Relaxed structures: Ca3STe2

In Ca3STe2, every S atom was replaced by O or Se. Each began in the structure of Ca3STe2, and the atoms and the lattice relaxed within its symmetry.

Ca3STe2 (P-3m1), relaxed in HSE06 (our DFT code):
{"group": "P-3m1", "cell": {"a": 4.338, "c": 10.713}, "sites": [["Ca", "1a", 0, 0, 0], ["Ca", "2d", "1/3", "2/3", 0.3546], ["S", "1b", 0, 0, 0.5], ["Te", "2d", "1/3", "2/3", 0.8231]]}

Ca3STe2 (P-3m1), relaxed in AM05 (VASP):
{"group": "P-3m1", "cell": {"a": 4.298, "c": 10.623}, "sites": [["Ca", "1a", 0, 0, 0], ["Ca", "2d", "1/3", "2/3", 0.355], ["S", "1b", 0, 0, 0.5], ["Te", "2d", "1/3", "2/3", 0.823]]}

Ca3STe2 (P-3m1), relaxed in M06-SX (VASP):
{"group": "P-3m1", "cell": {"a": 4.359, "c": 10.745}, "sites": [["Ca", "1a", 0, 0, 0], ["Ca", "2d", "1/3", "2/3", 0.3543], ["S", "1b", 0, 0, 0.5], ["Te", "2d", "1/3", "2/3", 0.8232]]}

Ca3STe2 (P-3m1), relaxed in LDA (CP2K):
{"group": "P-3m1", "cell": {"a": 4.248, "c": 10.457}, "sites": [["Ca", "1a", 0, 0, 0], ["Ca", "2d", "1/3", "2/3", 0.3546], ["S", "1b", 0, 0, 0.5], ["Te", "2d", "1/3", "2/3", 0.8231]]}

Ca3OTe2 (P-3m1), unstable to distortion according to a learned potential, relaxed in PBEsol (our DFT code):
{"group": "P-3m1", "cell": {"a": 4.049, "c": 10.3}, "sites": [["Ca", "1a", 0, 0, 0], ["Ca", "2d", "1/3", "2/3", 0.3802], ["O", "1b", 0, 0, 0.5], ["Te", "2d", "1/3", "2/3", 0.8102]]}

Ca3OTe2 (P-3m1), unstable to distortion according to a learned potential, relaxed in r2SCAN (our DFT code):
{"group": "P-3m1", "cell": {"a": 4.111, "c": 10.361}, "sites": [["Ca", "1a", 0, 0, 0], ["Ca", "2d", "1/3", "2/3", 0.3798], ["O", "1b", 0, 0, 0.5], ["Te", "2d", "1/3", "2/3", 0.8101]]}

Ca3OTe2 (P-3m1), unstable to distortion according to a learned potential, relaxed in M06-SX (VASP):
{"group": "P-3m1", "cell": {"a": 4.132, "c": 10.39}, "sites": [["Ca", "1a", 0, 0, 0], ["Ca", "2d", "1/3", "2/3", 0.3797], ["O", "1b", 0, 0, 0.5], ["Te", "2d", "1/3", "2/3", 0.8103]]}

Ca3SeTe2 (P-3m1), relaxed in HSE06 (our DFT code):
{"group": "P-3m1", "cell": {"a": 4.403, "c": 10.821}, "sites": [["Ca", "1a", 0, 0, 0], ["Ca", "2d", "1/3", "2/3", 0.3471], ["Se", "1b", 0, 0, 0.5], ["Te", "2d", "1/3", "2/3", 0.8267]]}

Ca3SeTe2 (P-3m1), relaxed in PBEsol (our DFT code):
{"group": "P-3m1", "cell": {"a": 4.344, "c": 10.68}, "sites": [["Ca", "1a", 0, 0, 0], ["Ca", "2d", "1/3", "2/3", 0.3476], ["Se", "1b", 0, 0, 0.5], ["Te", "2d", "1/3", "2/3", 0.8265]]}

Ca3SeTe2 (P-3m1), relaxed in AM05 (VASP):
{"group": "P-3m1", "cell": {"a": 4.362, "c": 10.725}, "sites": [["Ca", "1a", 0, 0, 0], ["Ca", "2d", "1/3", "2/3", 0.3474], ["Se", "1b", 0, 0, 0.5], ["Te", "2d", "1/3", "2/3", 0.8266]]}

Ca3SeTe2 (P-3m1), relaxed in M06-SX (VASP):
{"group": "P-3m1", "cell": {"a": 4.418, "c": 10.85}, "sites": [["Ca", "1a", 0, 0, 0], ["Ca", "2d", "1/3", "2/3", 0.3472], ["Se", "1b", 0, 0, 0.5], ["Te", "2d", "1/3", "2/3", 0.8267]]}

Ca3SeTe2 (P-3m1), relaxed in LDA (CP2K):
{"group": "P-3m1", "cell": {"a": 4.305, "c": 10.569}, "sites": [["Ca", "1a", 0, 0, 0], ["Ca", "2d", "1/3", "2/3", 0.3472], ["Se", "1b", 0, 0, 0.5], ["Te", "2d", "1/3", "2/3", 0.8268]]}

Ca3SeTe2 (P-3m1), held on the lattice of Ca3STe2, relaxed in HSE06 (our DFT code):
{"group": "P-3m1", "cell": {"a": 4.338, "c": 10.714}, "sites": [["Ca", "1a", 0, 0, 0], ["Ca", "2d", "1/3", "2/3", 0.3474], ["Se", "1b", 0, 0, 0.5], ["Te", "2d", "1/3", "2/3", 0.8266]]}

Ca3SeTe2 (P-3m1), held on the lattice of Ca3STe2, relaxed in PBEsol (our DFT code):
{"group": "P-3m1", "cell": {"a": 4.281, "c": 10.578}, "sites": [["Ca", "1a", 0, 0, 0], ["Ca", "2d", "1/3", "2/3", 0.3478], ["Se", "1b", 0, 0, 0.5], ["Te", "2d", "1/3", "2/3", 0.8264]]}

Ca3SeTe2 (P-3m1), held on the lattice of Ca3STe2, relaxed in r2SCAN (our DFT code):
{"group": "P-3m1", "cell": {"a": 4.34, "c": 10.705}, "sites": [["Ca", "1a", 0, 0, 0], ["Ca", "2d", "1/3", "2/3", 0.3476], ["Se", "1b", 0, 0, 0.5], ["Te", "2d", "1/3", "2/3", 0.8265]]}

Ca3SeTe2 (P-3m1), held on the lattice of Ca3STe2, relaxed in M06-SX (VASP):
{"group": "P-3m1", "cell": {"a": 4.36, "c": 10.745}, "sites": [["Ca", "1a", 0, 0, 0], ["Ca", "2d", "1/3", "2/3", 0.3475], ["Se", "1b", 0, 0, 0.5], ["Te", "2d", "1/3", "2/3", 0.8266]]}
